Monoclinic Ag4CuNi4 from first principles

This crystal was modelled from Ag4Cu5 (C2/m) by replacing 80% of the Cu by Ni in an ordered pattern.

The geometry is from r2SCAN (VASP, 500 eV cutoff) under symmetry constraints. Values from PBEsol (VASP) and the machine-learned potential PET-OMat-S follow a separate relaxation.

Computing times, on virtual CPUs of a shared AMD EPYC server
Method | k-points | One run
r2SCAN (VASP) | 13×13×4 | not given
PBEsol (VASP) | 13×13×4 | not given
PET-OMat-S | n/a | under 1 s on 1 CPU
PBEsol+DMFT (w2dynamics) | 12×12×12 | 25 min on 16 CPUs
One run is the wall time to compute the 9-atom cell from scratch, at fixed geometry with those k-points, plus any analysis of its bands, orbitals and charges, which differs between methods. DMFT's k-points and times are for primitive cells, which can have fewer atoms, and one run covers its bands and all the iterations of its loop.

r2SCAN tends to overstate a metal's moments. Bulk Ag4CuNi4 was computed with parallel spins. At its relaxed geometry under PBEsol, one antiparallel start ends within 15 meV per magnetic atom, so the true order is left open. That test may not hold for r2SCAN, which finds much larger moments.

The crystal is monoclinic (C2/m). Its primitive cell in POSCAR format:
Ag4CuNi4
1.0
4.7861 -1.3986 0.1363
4.7861 1.3986 0.1363
-3.7275 0 9.102
Cu Ni Ag
1 4 4
Direct
0 0 0
0.3101 0.3101 0.82
0.6899 0.6899 0.18
0.335 0.335 0.0835
0.665 0.665 0.9165
0.0211 0.0211 0.2994
0.9789 0.9789 0.7006
0.3367 0.3367 0.4258
0.6633 0.6633 0.5742

Formation energy (eV/atom): r2SCAN gives 0.159, PBEsol gives 0.141, PET-OMat-S gives 0.139
Spin moment per atom (μB): r2SCAN gives 0.26, PBEsol gives 0.17
Volume per atom (Å³): r2SCAN gives 13.70, PBEsol gives 13.28, PET-OMat-S gives 13.94
Bulk modulus (GPa): PET-OMat-S gives 123

It has no band gap in r2SCAN, and the states at the Fermi level are mainly Ni d. Dynamical mean-field theory (PBEsol+DMFT in w2dynamics; U = 8.5 eV and J = 0.93 eV on Ni d) describes the paramagnet at 600 K. Such results depend on U and J. The paramagnet is a Fermi liquid. It has a mass enhancement of 2.4 and no large unscreened d moment.

At 0 K, PET-OMat-S finds no imaginary vibration in a supercell of 36 atoms. In r2SCAN it is unstable against its elements.